Relaxed structures: Sc2Al3B3N8

In Sc2Al3B3N8, every Al atom was replaced by Y or In. Each began in the structure of Sc2Al3B3N8, and the atoms and the lattice relaxed within its symmetry.

Sc2Al3B3N8 (Pm), unstable to distortion according to a learned potential, relaxed in PBEsol (VASP):
{"group": "Pm", "cell": {"a": 5.448, "b": 2.989, "c": 9.262, "beta": 90.26}, "sites": [["Al", "1a", 0.8436, 0, 0.0066], ["Al", "1b", 0.3088, 0.5, 0.5068], ["Al", "1b", 0.3172, 0.5, 0.0037], ["B", "1a", 0.1415, 0, 0.7408], ["B", "1a", 0.1642, 0, 0.252], ["B", "1a", 0.8703, 0, 0.4872], ["N", "1a", 0.1231, 0, 0.5708], ["N", "1a", 0.1586, 0, 0.0835], ["N", "1a", 0.8931, 0, 0.8097], ["N", "1a", 0.9095, 0, 0.3257], ["N", "1b", 0.2899, 0.5, 0.7912], ["N", "1b", 0.2948, 0.5, 0.3047], ["N", "1b", 0.6541, 0.5, 0.0459], ["N", "1b", 0.6868, 0.5, 0.5236], ["Sc", "1b", 0.6721, 0.5, 0.2784], ["Sc", "1b", 0.6724, 0.5, 0.7491]]}
